Relaxed structures: CdSn3O4

Biaxial strain was applied to CdSn3O4 in the (001) plane. Positive strain is tensile. Indices refer to the conventional cell of the ordered crystal (Amm2). The atoms and the rest of the lattice relaxed, so that the only stress is the imposed one.

CdSn3O4 (Amm2), relaxed in r2SCAN+D3(BJ) (our DFT code):
{"group": "Amm2", "cell": {"a": 3.871, "b": 7.468, "c": 9.313}, "sites": [["Cd", "2b", 0.5, 0, 0.1104], ["O", "2a", 0, 0, 0.5173], ["O", "2a", 0, 0, 0.988], ["O", "4e", 0.5, 0.2336, 0.494], ["Sn", "2b", 0.5, 0, 0.6286], ["Sn", "4d", 0, 0.2443, 0.3838]]}

CdSn3O4 (Amm2), relaxed in HSE06+D3(BJ) (our DFT code):
{"group": "Amm2", "cell": {"a": 3.814, "b": 7.432, "c": 9.152}, "sites": [["Cd", "2b", 0.5, 0, 0.115], ["O", "2a", 0, 0, 0.5159], ["O", "2a", 0, 0, 0.9864], ["O", "4e", 0.5, 0.2344, 0.4945], ["Sn", "2b", 0.5, 0, 0.6299], ["Sn", "4d", 0, 0.2454, 0.3819]]}

CdSn3O4 (Amm2), relaxed in vdW-DF2 (SIESTA):
{"group": "Amm2", "cell": {"a": 4.272, "b": 7.777, "c": 10.119}, "sites": [["Cd", "2b", 0.5, 0, 0.0823], ["O", "2a", 0, 0, 0.0053], ["O", "2a", 0, 0, 0.5237], ["O", "4e", 0.5, 0.2314, 0.4902], ["Sn", "2b", 0.5, 0, 0.6246], ["Sn", "4d", 0, 0.2399, 0.3919]]}

CdSn3O4 (Amm2), -1% biaxial strain in the (001) plane, relaxed in r2SCAN+D3(BJ) (our DFT code):
{"group": "Amm2", "cell": {"a": 3.829, "b": 7.395, "c": 9.354}, "sites": [["Cd", "2b", 0.5, 0, 0.1136], ["O", "2a", 0, 0, 0.5172], ["O", "2a", 0, 0, 0.9871], ["O", "4e", 0.5, 0.2341, 0.4937], ["Sn", "2b", 0.5, 0, 0.6287], ["Sn", "4d", 0, 0.2446, 0.3829]]}

CdSn3O4 (Amm2), -1% biaxial strain in the (001) plane, relaxed in rVV10 (our DFT code):
{"group": "Amm2", "cell": {"a": 4.005, "b": 7.52, "c": 9.601}, "sites": [["Cd", "2b", 0.5, 0, 0.1041], ["O", "2a", 0, 0, 0.5208], ["O", "2a", 0, 0, 0.9936], ["O", "4e", 0.5, 0.2327, 0.4916], ["Sn", "2b", 0.5, 0, 0.6286], ["Sn", "4d", 0, 0.2423, 0.3849]]}

CdSn3O4 (Amm2), -1% biaxial strain in the (001) plane, relaxed in HSE06+D3(BJ) (our DFT code):
{"group": "Amm2", "cell": {"a": 3.776, "b": 7.357, "c": 9.197}, "sites": [["Cd", "2b", 0.5, 0, 0.1178], ["O", "2a", 0, 0, 0.5159], ["O", "2a", 0, 0, 0.9855], ["O", "4e", 0.5, 0.2348, 0.4942], ["Sn", "2b", 0.5, 0, 0.6301], ["Sn", "4d", 0, 0.2455, 0.3811]]}

CdSn3O4 (Amm2), -1% biaxial strain in the (001) plane, relaxed in vdW-DF2 (SIESTA):
{"group": "Amm2", "cell": {"a": 4.23, "b": 7.698, "c": 10.232}, "sites": [["Cd", "2b", 0.5, 0, 0.0847], ["O", "2a", 0, 0, 0.004], ["O", "2a", 0, 0, 0.5239], ["O", "4e", 0.5, 0.2314, 0.4899], ["Sn", "2b", 0.5, 0, 0.6243], ["Sn", "4d", 0, 0.2399, 0.3916]]}

CdSn3O4 (Amm2), +1% biaxial strain in the (001) plane, relaxed in r2SCAN+D3(BJ) (our DFT code):
{"group": "Amm2", "cell": {"a": 3.907, "b": 7.545, "c": 9.271}, "sites": [["Cd", "2b", 0.5, 0, 0.107], ["O", "2a", 0, 0, 0.5175], ["O", "2a", 0, 0, 0.9887], ["O", "4e", 0.5, 0.2331, 0.4945], ["Sn", "2b", 0.5, 0, 0.6286], ["Sn", "4d", 0, 0.2439, 0.3847]]}

CdSn3O4 (Amm2), +1% biaxial strain in the (001) plane, relaxed in rVV10 (our DFT code):
{"group": "Amm2", "cell": {"a": 4.086, "b": 7.672, "c": 9.472}, "sites": [["Cd", "2b", 0.5, 0, 0.0972], ["O", "2a", 0, 0, 0.5209], ["O", "2a", 0, 0, 0.9958], ["O", "4e", 0.5, 0.2319, 0.4924], ["Sn", "2b", 0.5, 0, 0.629], ["Sn", "4d", 0, 0.2416, 0.3862]]}

CdSn3O4 (Amm2), +1% biaxial strain in the (001) plane, relaxed in HSE06+D3(BJ) (our DFT code):
{"group": "Amm2", "cell": {"a": 3.852, "b": 7.506, "c": 9.104}, "sites": [["Cd", "2b", 0.5, 0, 0.1118], ["O", "2a", 0, 0, 0.5161], ["O", "2a", 0, 0, 0.9871], ["O", "4e", 0.5, 0.2338, 0.4949], ["Sn", "2b", 0.5, 0, 0.63], ["Sn", "4d", 0, 0.2451, 0.3827]]}

CdSn3O4 (Amm2), +1% biaxial strain in the (001) plane, relaxed in vdW-DF2 (SIESTA):
{"group": "Amm2", "cell": {"a": 4.316, "b": 7.854, "c": 10.0}, "sites": [["Cd", "2b", 0.5, 0, 0.0799], ["O", "2a", 0, 0, 0.0072], ["O", "2a", 0, 0, 0.5235], ["O", "4e", 0.5, 0.2314, 0.4902], ["Sn", "2b", 0.5, 0, 0.6246], ["Sn", "4d", 0, 0.24, 0.3922]]}

CdSn3O4 (Amm2), +2% biaxial strain in the (001) plane, relaxed in r2SCAN+D3(BJ) (our DFT code):
{"group": "Amm2", "cell": {"a": 3.945, "b": 7.619, "c": 9.227}, "sites": [["Cd", "2b", 0.5, 0, 0.1031], ["O", "2a", 0, 0, 0.5176], ["O", "2a", 0, 0, 0.9897], ["O", "4e", 0.5, 0.2326, 0.4949], ["Sn", "2b", 0.5, 0, 0.6286], ["Sn", "4d", 0, 0.2435, 0.3856]]}

CdSn3O4 (Amm2), +2% biaxial strain in the (001) plane, relaxed in rVV10 (our DFT code):
{"group": "Amm2", "cell": {"a": 4.126, "b": 7.748, "c": 9.399}, "sites": [["Cd", "2b", 0.5, 0, 0.0935], ["O", "2a", 0, 0, 0.5208], ["O", "2a", 0, 0, 0.9974], ["O", "4e", 0.5, 0.2314, 0.4927], ["Sn", "2b", 0.5, 0, 0.6292], ["Sn", "4d", 0, 0.2413, 0.3869]]}

CdSn3O4 (Amm2), +2% biaxial strain in the (001) plane, relaxed in HSE06+D3(BJ) (our DFT code):
{"group": "Amm2", "cell": {"a": 3.89, "b": 7.58, "c": 9.057}, "sites": [["Cd", "2b", 0.5, 0, 0.1083], ["O", "2a", 0, 0, 0.5161], ["O", "2a", 0, 0, 0.9883], ["O", "4e", 0.5, 0.2333, 0.4952], ["Sn", "2b", 0.5, 0, 0.63], ["Sn", "4d", 0, 0.2448, 0.3835]]}

CdSn3O4 (Amm2), +2% biaxial strain in the (001) plane, relaxed in vdW-DF2 (SIESTA):
{"group": "Amm2", "cell": {"a": 4.358, "b": 7.931, "c": 9.853}, "sites": [["Cd", "2b", 0.5, 0, 0.0778], ["O", "2a", 0, 0, 0.0095], ["O", "2a", 0, 0, 0.5231], ["O", "4e", 0.5, 0.2315, 0.4901], ["Sn", "2b", 0.5, 0, 0.6249], ["Sn", "4d", 0, 0.2402, 0.3923]]}

CdSn3O4 (Amm2), +2% biaxial strain in the (001) plane, other dimensions held, relaxed in r2SCAN+D3(BJ) (our DFT code):
{"group": "Amm2", "cell": {"a": 3.945, "b": 7.619, "c": 9.312}, "sites": [["Cd", "2b", 0.5, 0, 0.1019], ["O", "2a", 0, 0, 0.5177], ["O", "2a", 0, 0, 0.9894], ["O", "4e", 0.5, 0.2326, 0.4951], ["Sn", "2b", 0.5, 0, 0.6278], ["Sn", "4d", 0, 0.2433, 0.3865]]}

CdSn3O4 (Amm2), +2% biaxial strain in the (001) plane, other dimensions held, relaxed in rVV10 (our DFT code):
{"group": "Amm2", "cell": {"a": 4.126, "b": 7.748, "c": 9.539}, "sites": [["Cd", "2b", 0.5, 0, 0.0916], ["O", "2a", 0, 0, 0.5209], ["O", "2a", 0, 0, 0.9968], ["O", "4e", 0.5, 0.2314, 0.493], ["Sn", "2b", 0.5, 0, 0.628], ["Sn", "4d", 0, 0.241, 0.3883]]}

CdSn3O4 (Amm2), +2% biaxial strain in the (001) plane, other dimensions held, relaxed in HSE06+D3(BJ) (our DFT code):
{"group": "Amm2", "cell": {"a": 3.89, "b": 7.58, "c": 9.153}, "sites": [["Cd", "2b", 0.5, 0, 0.107], ["O", "2a", 0, 0, 0.5161], ["O", "2a", 0, 0, 0.9881], ["O", "4e", 0.5, 0.2334, 0.4954], ["Sn", "2b", 0.5, 0, 0.629], ["Sn", "4d", 0, 0.2447, 0.3845]]}

CdSn3O4 (Amm2), +2% biaxial strain in the (001) plane, other dimensions held, relaxed in vdW-DF2 (SIESTA):
{"group": "Amm2", "cell": {"a": 4.358, "b": 7.931, "c": 10.12}, "sites": [["Cd", "2b", 0.5, 0, 0.0755], ["O", "2a", 0, 0, 0.0084], ["O", "2a", 0, 0, 0.5226], ["O", "4e", 0.5, 0.2315, 0.4908], ["Sn", "2b", 0.5, 0, 0.6223], ["Sn", "4d", 0, 0.24, 0.3948]]}
